Relaxed structures: Pb4SnSe5

Films of Pb4SnSe5 with (11-20) faces were cut to different thicknesses. Each has the bulk's composition, and bare surfaces. Indices refer to the conventional cell of the ordered crystal (R-3m). On the cubic axes of the simpler crystal in which Sn and Pb aren't told apart, (11-20) is of the type {110}. The in-plane lattice was held at the bulk's, and all atoms relaxed.

Pb4SnSe5 (R-3m), relaxed in PBE (VASP):
{"group": "R-3m", "cell": {"a": 4.375, "c": 53.601}, "sites": [["Pb", "6c", 0, 0, 0.101], ["Pb", "6c", 0, 0, 0.2997], ["Se", "3a", 0, 0, 0], ["Se", "6c", 0, 0, 0.1985], ["Se", "6c", 0, 0, 0.4007], ["Sn", "3b", 0, 0, 0.5]]}

The (11-20) surface of Pb4SnSe5 (R-3m), 4.4 Å film, relaxed in PBE (VASP):
20
Lattice="18.0441 -0.0004 0 -1.0604 7.5024 0 0 0 15.1872" pbc="T T F"
Pb 14.348 0.759 6.629
Pb 6.843 2.213 6.608
Pb -0.473 3.789 6.608
Pb 10.065 5.242 6.629
Sn 2.654 6.752 6.62
Se 12.207 3.001 6.736
Se 1.683 1.546 6.763
Se 4.686 4.456 6.763
Se 15.438 6.028 6.751
Se 7.915 7.476 6.751
Se 5.216 0.704 8.425
Se 15.968 2.277 8.437
Se 8.445 3.725 8.437
Se 1.153 5.297 8.425
Se 11.677 6.752 8.452
Pb 0.057 0.038 8.579
Pb 10.595 1.491 8.558
Sn 3.185 3.001 8.567
Pb 13.818 4.51 8.558
Pb 6.312 5.964 8.579

The (11-20) surface of Pb4SnSe5 (R-3m), 6.6 Å film, relaxed in PBE (VASP):
30
Lattice="18.0441 -0.0004 0 -1.0604 7.5024 0 0 0 17.3744" pbc="T T F"
Pb 7.062 1.831 6.482
Pb 17.351 4.17 6.482
Se 15.507 6.151 6.542
Se 7.846 7.353 6.542
Se 12.207 3.001 6.63
Se 1.956 1.603 6.749
Se 4.413 4.399 6.749
Sn 2.654 6.752 6.707
Pb 14.319 1.105 6.865
Pb 10.094 4.897 6.865
Pb 0.149 0.223 8.687
Se 5.225 0.714 8.687
Pb 10.536 1.292 8.687
Se 16.189 2.579 8.687
Sn 3.185 3.001 8.687
Se 8.224 3.422 8.687
Pb 13.877 4.709 8.687
Se 1.144 5.288 8.687
Pb 6.22 5.779 8.687
Se 11.677 6.752 8.687
Pb 14.319 1.105 10.51
Pb 10.094 4.897 10.51
Se 1.956 1.603 10.626
Se 4.413 4.399 10.626
Se 12.207 3.001 10.744
Sn 2.654 6.752 10.668
Se 15.507 6.151 10.833
Se 7.846 7.353 10.833
Pb 7.062 1.831 10.892
Pb 17.351 4.17 10.892

The (11-20) surface of Pb4SnSe5 (R-3m), 8.7 Å film, relaxed in PBE (VASP):
40
Lattice="18.0441 -0.0004 0 -1.0604 7.5024 0 0 0 19.5616" pbc="T T F"
Pb 6.864 2.234 6.542
Se 12.207 3.001 6.518
Pb -0.495 3.767 6.542
Se 15.429 6.018 6.524
Se 7.925 7.486 6.524
Pb 14.342 0.756 6.584
Se 1.683 1.528 6.564
Se 4.686 4.473 6.564
Pb 10.071 5.246 6.584
Sn 2.654 6.752 6.6
Pb 0.047 0.003 8.425
Se 5.247 0.741 8.403
Pb 10.596 1.497 8.402
Se 15.96 2.264 8.438
Sn 3.185 3.001 8.386
Se 8.453 3.737 8.438
Pb 13.817 4.504 8.402
Se 1.123 5.261 8.403
Pb 6.322 5.999 8.425
Se 11.677 6.752 8.454
Pb 6.852 2.248 11.137
Se 12.207 3.001 11.107
Pb -0.483 3.754 11.137
Se 15.43 6.015 11.124
Se 7.923 7.488 11.124
Pb 14.347 0.753 11.159
Se 1.653 1.51 11.158
Se 4.717 4.492 11.158
Pb 10.066 5.248 11.159
Sn 2.654 6.752 11.176
Pb 0.036 0.016 13.019
Se 5.216 0.722 12.998
Pb 10.601 1.495 12.978
Se 15.959 2.267 13.038
Sn 3.185 3.001 12.962
Se 8.455 3.735 13.038
Pb 13.812 4.507 12.978
Se 1.153 5.28 12.998
Pb 6.334 5.986 13.019
Se 11.677 6.752 13.044
